Relaxed structures: S

Films of S with (11-20) faces were cut to different thicknesses. Each has the bulk's composition, and bare surfaces. The in-plane lattice was held at the bulk's, and all atoms relaxed.

The (11-20) surface of S (Pm-3m), 5.3 Å film, relaxed in PBEsol (GPAW):
3
Lattice="3.589 0.0406 0 -0.0287 2.5379 0 0 0 16.5665" pbc="T T F"
S -0.014 1.269 6.67
S 1.78 1.289 8.283
S -0.014 1.269 9.896

The (11-20) surface of S (Pm-3m), 8.9 Å film, relaxed in PBEsol (GPAW):
5
Lattice="3.589 0.0406 0 -0.0287 2.5379 0 0 0 20.133" pbc="T T F"
S -0.014 1.269 6.714
S 1.78 1.289 8.274
S -0.014 1.269 10.067
S 1.78 1.289 11.859
S -0.014 1.269 13.419

The (11-20) surface of S (Pm-3m), 12.5 Å film, relaxed in PBEsol (GPAW):
7
Lattice="3.589 0.0406 0 -0.0287 2.5379 0 0 0 23.6995" pbc="T T F"
S -0.014 1.269 6.62
S 1.78 1.289 8.25
S -0.014 1.269 9.964
S 1.78 1.289 11.85
S -0.014 1.269 13.735
S 1.78 1.289 15.45
S -0.014 1.269 17.079

The (11-20) surface of S (Pm-3m), 16.0 Å film, relaxed in PBEsol (GPAW):
9
Lattice="3.589 0.0406 0 -0.0287 2.5379 0 0 0 27.266" pbc="T T F"
S -0.014 1.269 6.67
S 1.78 1.289 8.261
S -0.014 1.269 9.972
S 1.78 1.289 11.894
S -0.014 1.269 13.633
S 1.78 1.289 15.372
S -0.014 1.269 17.294
S 1.78 1.289 19.005
S -0.014 1.269 20.596
